Monoclinic Na2HgSiSe3Te from first principles

This crystal was derived from Ag2HgSiSe3Te (Cm) by replacing Ag by Na.

The geometry is from PBEsol (VASP, 520 eV cutoff) under symmetry constraints. Single-point runs followed with the hybrid HSE06 (VASP). Values from the machine-learned potential PET-MAD-S 1.6 follow a separate relaxation.

Computing times, on virtual CPUs of a shared Intel Xeon server
Method | k-points | One run
PBEsol (VASP) | 7×7×6 | not given
r2SCAN (GPAW) | 7×7×6 | 5 min on 8 CPUs
rMS-RPBEl (VASP) | 7×7×6 | not given
HSE06 (VASP) | 6×6×6 | not given
PET-MAD-S 1.6 | n/a | under 1 s on 1 CPU
One run is the wall time to compute the 8-atom cell from scratch, at fixed geometry with those k-points, plus any analysis of its bands, orbitals and charges, which differs between methods. HSE06 (VASP) takes its exact exchange from every second k-point along each axis.

The cell's proportions changed by 33% as it relaxed. Spin-orbit coupling is left out of the properties listed below, though the crystal holds Hg and Te.

The crystal is monoclinic (Cm). Its primitive cell in extended XYZ format, in Å:
8
Lattice="2.8117 2.9695 -4.0564 2.8117 2.9695 4.0564 3.0921 -6.2586 0" pbc="T T T"
Si 6.881 2.614 0
Se 6.774 0.343 0
Se 3.121 0.693 2.268
Se 3.121 0.693 -2.268
Na 6.16 -2.662 -2.099
Na 6.16 -2.662 2.099
Te 3.797 -3.134 0
Hg 4.137 -0.311 0

At 0 K, PET-MAD-S 1.6 finds no imaginary vibration in a supercell of 64 atoms.

Property | Method and value
Band gap (eV) | PBEsol gives 0.45, HSE06 gives 1.42
Formation energy (eV/atom) | PBEsol gives −0.568, PET-MAD-S 1.6 gives −0.715
Volume per atom (Å³) | PBEsol gives 27.16, PET-MAD-S 1.6 gives 27.98
Bulk modulus (GPa) | PET-MAD-S 1.6 gives 26
Harmonic-mean electron mass (m_e) | PBEsol gives 0.143
Harmonic-mean hole mass (m_e) | PBEsol gives 0.81

In PBEsol the gap is indirect; the valence edge is mainly Se p and Te p.